Orthorhombic La2P2SeS from first principles

This crystal was modelled from LaPS (Pnma) by replacing 50% of the S by Se in an ordered pattern.

VASP relaxed the cell in r2SCAN, with PBE PAW potentials (P, S, Se, La), a 450 eV cutoff, Gaussian smearing of 0.02 eV. A copy was also relaxed with the hybrid HSE06 (VASP) and PBEsol (VASP).

Computing times, on virtual CPUs of a shared AMD EPYC server
Method | k-points | One run
r2SCAN (VASP) | 4×4×1 | 4.8 min on 16 CPUs
PBEsol (VASP) | 4×4×1 | 4.7 min on 6 CPUs
SCAN (VASP) | 4×4×1 | 30 min on 6 CPUs
HSE06 (VASP) | 2×2×1 | 6.5 min on 16 CPUs
PBE0 (VASP) | 2×2×1 | 5.7 min on 12 CPUs
One run is the wall time to compute the 24-atom cell from scratch, at fixed geometry with those k-points, plus any analysis of its bands, orbitals and charges, which differs between methods. Semilocal runs correct the energies, forces and stresses of HSE06 (VASP) for a coarse k-mesh, and a single run's time leaves them out.

The formation energy's elemental references include orthorhombic P and the S8 molecule. The HSE06 k-mesh is coarse, which can put its gap about 0.1 eV off.

data_La2P2SeS
_symmetry_space_group_name_H-M 'Pnma'
_symmetry_Int_Tables_number 62
_cell_length_a 5.818
_cell_length_b 5.698
_cell_length_c 17.578
_cell_angle_alpha 90
_cell_angle_beta 90
_cell_angle_gamma 90
loop_
_atom_site_label
_atom_site_fract_x
_atom_site_fract_y
_atom_site_fract_z
P1 0.1848 0.0515 0.4973
S1 0.0151 0.25 0.6877
Se1 0.4853 0.25 0.319
La1 0.0178 0.25 0.8631
La2 0.4816 0.25 0.1454

At 0 K, the machine-learned potential PET-OMAD-S+D3(BJ) finds no imaginary vibration at the zone centre. Its r2SCAN energy of mixing from LaPS and LaPSe in the Pnma structure is +18 meV/atom.

Property | r2SCAN | HSE06 | PBEsol
Band gap (eV) | 0.64 | 0.91 | 0.42
Formation energy (eV/atom) | −1.833 | −1.783 | −1.618
Volume per atom (Å³) | 24.28 | 23.90 | 23.17
Harmonic-mean electron mass (m_e) | n/a | n/a | 0.334

In r2SCAN the gap is indirect; the valence edge is mainly P p and La d; the conduction edge is mainly La d. PBE0 typically makes a semiconductor's gap 0.5 eV too wide. The hybrid PBE0 in the program VASP disagrees on the band gap, giving 1.47 eV.